NaAgO2 (Pmmm)

This crystal was derived from KAgO2 (Pmmm) by replacing K by Na.

How was it computed?
HSE06: hybrid DFT (VASP), gave the structure
r2SCAN: meta-GGA DFT (VASP), relaxed for itself
RPA@r2SCAN: random-phase approximation (VASP), at the HSE06 geometry

Computing times, on virtual CPUs of a shared Intel Xeon server
Method | k-points | One run
HSE06 (VASP) | 6×5×3 | not given
r2SCAN (VASP) | 10×8×5 | not given
MGGAC (VASP) | 10×8×5 | not given
TPSS (Quantum ESPRESSO) | 10×8×5 | 2.9 min on 4 CPUs
HSE12 (VASP) | 6×5×3 | not given
G0W0@r2SCAN (VASP) | 8×7×4 | not given
evGW@r2SCAN (VASP) | 4×4×2 | not given
RPA@r2SCAN (VASP) | n/a | not given
One run is the wall time to compute the 4-atom cell from scratch, at fixed geometry with those k-points, plus any analysis of its bands, orbitals and charges, which differs between methods. Semilocal runs correct the energies, forces and stresses of HSE06 (VASP) and HSE12 (VASP) for a coarse k-mesh, and a single run's time leaves them out. The RPA's time for a cell covers about twenty starts of its program, on the primitive cell and several k-meshes, which count as one run.

A machine-learned potential finds that this structure, once disturbed, distorts and gains at least 51 meV per atom. The RPA's numerical error is about 5 meV per atom in a crystal with a clear gap and 15 in one without, or at times three times that, so it doesn't resolve smaller differences. The HSE06 k-mesh is coarse, which can put its gap about 0.05 eV off.

Where are the atoms?
The crystal is orthorhombic (Pmmm). Its primitive cell in fractional coordinates:
a, b, c = 2.886, 3.295, 5.582 Å; α, β, γ = 90°, 90°, 90°
O 0.5 0.5 0.2555
O 0.5 0.5 0.7445
Na 0 0 0
Ag 0 0.5 0.5

What does the calculation predict?
Property | Method and value
Band gap (eV) | HSE06 gives 1.90, r2SCAN gives 0.49
Formation energy (eV/atom) | HSE06 gives −0.523, r2SCAN gives −0.774, RPA@r2SCAN gives −0.696
Volume per atom (Å³) | HSE06 gives 13.27, r2SCAN gives 12.91
Harmonic-mean electron mass (m_e) | HSE06 gives 0.592, r2SCAN gives 0.591
Harmonic-mean hole mass (m_e) | HSE06 gives 1.80, r2SCAN gives 1.84

In HSE06 the gap is indirect. evGW@r2SCAN tends to overestimate gaps. The self-consistent evGW@r2SCAN in the program VASP gives a band gap of 2.71 eV.

What is known of its stability?
At 0 K, PBEsol in the program VASP finds it unstable against strain, though PBEsol in the program GPAW finds no imaginary vibration at the zone centre.